Cs4SrNi3F12 (R-3m)

The starting structure is that of Cs4CaMg3F12 (R-3m), with Mg replaced by Ni, and Ca replaced by Sr.

Method
VASP relaxed the atoms and the lattice in PBE+U, with PBE PAW potentials (F, Ni_pv, Sr_sv, Cs_sv), a 520 eV cutoff, Gaussian smearing of 0.05 eV, U = 6.2 eV on Ni d and 4×4×4 k-points along the computed cell's own vectors. r2SCAN was run once at that geometry, with no U, from the same starting spins. The spins are collinear and spin–orbit coupling is left out, so no moment has an orbital part. An atom's moment is the part within a sphere round it, so the atoms' moments needn't add up to the cell's. In a test, such moments on V to Ni lay typically 0.2 to 0.4 μB from measured ordered moments. In a test, a search of spin orders like the one below ended with antiparallel spins for three in four known antiferromagnets, and with parallel ones for seven in eight ferromagnets.

Computing times, on virtual CPUs of a shared server
Method | k-points | Work | Runs | Total CPU time
PBE+U (VASP) | 4×4×4 | 1 cell of 20 atoms, relaxed | 4 | 2.6 h
r2SCAN (VASP) | 4×4×4 | 1 cell of 20 atoms, fixed geometry | 1 | 1.7 h
A total includes any relaxation, mostly from another method's geometry, and further runs for band edges, spin states, other properties or references, whose cells and meshes can differ.

The PBE+U formation energy is against the pure elements, each relaxed by the same method but with no U on Ni. It includes the fitted corrections of Wang et al. (2021) that the Materials Project uses: −0.462 eV for each F and −2.541 eV for each Ni. In a test on known compounds, such values lay typically 0.05 eV per atom from measured enthalpies, and over 0.18 in one case of ten. It doesn't show whether the crystal is stable against other compounds.

Structure
The crystal is trigonal (R-3m). Its 20-atom cell in extended XYZ format, in Å:
20
Lattice="-6.3941 0 0 3.197 -5.5374 0 3.197 1.8458 10.3412" pbc="T T T"
F -3.197 -3.549 1.371
F -1.722 -0.994 1.371
F -4.672 -0.994 1.371
F 1.722 -2.697 8.97
F 3.197 -0.143 8.97
F 4.672 -2.697 8.97
F 1.853 -2.622 3.851
F -1.853 -2.622 3.851
F -3.197 -0.294 3.851
F 3.197 -3.398 6.49
F 1.853 -1.07 6.49
F -1.853 -1.07 6.49
Ni 3.197 -1.846 5.171
Ni -3.197 -1.846 2.442
Ni 3.197 -1.846 7.899
Sr 0 0 0
Cs 0 0 4.094
Cs 0 -3.692 6.247
Cs 0 -3.692 1.571
Cs 0 0 8.77

Spin moments in μB, in the same order of atoms:
PBE+U: 0.02 0.02 0.02 0.02 0.02 0.02 0.05 0.05 0.05 0.05 0.05 0.05 1.82 1.84 1.84 0.01 0.00 0.00 0.00 0.00
r2SCAN: 0.04 0.04 0.04 0.04 0.04 0.04 0.07 0.07 0.07 0.07 0.07 0.07 1.74 1.76 1.76 0.01 0.00 0.00 0.00 0.00

Results
Net spin moment of the 20-atom cell: PBE+U gives 6.00 μB, r2SCAN gives 6.00 μB
Formation energy: PBE+U gives −2.917 eV/atom
Volume: PBE+U gives 18.31 Å³ per atom

In PBE+U the state given has parallel spins, and a gap at the computed k-points. Its spins started with sizes of 3 μB on Ni. The crystal was first relaxed from a start with parallel spins, and two other patterns of signs were then tried at that geometry. The first state is the one given. The nearest other had antiparallel spins that don't cancel, with a net moment of 2.00 μB for this cell, and lay within 1 meV per atom of Ni of it, above or below. So small a difference leaves the true order open. The relaxation kept the symmetry of the atoms and their starting spins. Any distortions of under 0.02 Å were then averaged out.